Crystal record: Mg3ZnSTe3 (Pmm2)

This crystal was built from Mg4STe3 (Pmm2) by replacing 25% of the Mg by Zn in an ordered pattern.

r2SCAN: meta-GGA DFT (our DFT code), gave the structure
G0W0@r2SCAN: many-body GW (VASP), at the r2SCAN geometry
PBEsol: plane-wave DFT (our DFT code), relaxed for itself

Computing times, on virtual CPUs of a shared AMD EPYC server
Method | k-points | One run
r2SCAN (our DFT code) | 6×3×4 | 65 s on 1 CPU
PBEsol (our DFT code) | 6×3×4 | 36 s on 1 CPU
SCAN (VASP) | 6×3×4 | not given
HSE06 (our DFT code) | 3×2×2 | 53 s on 1 CPU
G0W0@r2SCAN (VASP) | 3×2×3 | not given
One run is the wall time to compute the 8-atom cell from scratch, at fixed geometry with those k-points, plus any analysis of its bands, orbitals and charges, which differs between methods.

The G0W0@r2SCAN gap is rough, as its basis and k-mesh aren't fully converged. Spin-orbit coupling is left out of the properties listed below, though the crystal holds Te. The formation energy's elemental references include the S8 molecule.

{"space_group": "Pmm2 (No. 25)", "abc_angstrom": [4.361, 8.743, 6.178], "angles": [90, 90, 90], "sites": [["Zn", "1a", 0, 0, 0.9939], ["Mg", "1b", 0, 0.5, 0.056], ["Mg", "2h", 0.5, 0.268, 0.4909], ["S", "1d", 0.5, 0.5, 0.2621], ["Te", "1c", 0.5, 0, 0.2408], ["Te", "2g", 0, 0.2553, 0.7662]]}

Zn has 4 Te at 2.64 to 2.66 Å.

At 0 K, r2SCAN finds no imaginary vibration at the zone centre. Its r2SCAN energy of mixing from Mg4STe3 and Zn4STe3 in the Pmm2 structure is −14 meV/atom.

Property | r2SCAN | G0W0@r2SCAN | PBEsol
Band gap (eV) | 2.17 | 2.97 | 1.56
Formation energy (eV/atom) | −1.058 | n/a | −0.843
Volume per atom (Å³) | 29.44 | n/a | 29.03
Mean static permittivity | 8.0 | n/a | 8.7
Bulk modulus (GPa) | n/a | n/a | 44
Harmonic-mean electron mass (m_e) | 0.221 | n/a | 0.179

In r2SCAN the gap is indirect; the valence edge is mainly Te p. MS0 in the program VASP has no result, as its relaxation didn't settle in 14 steps.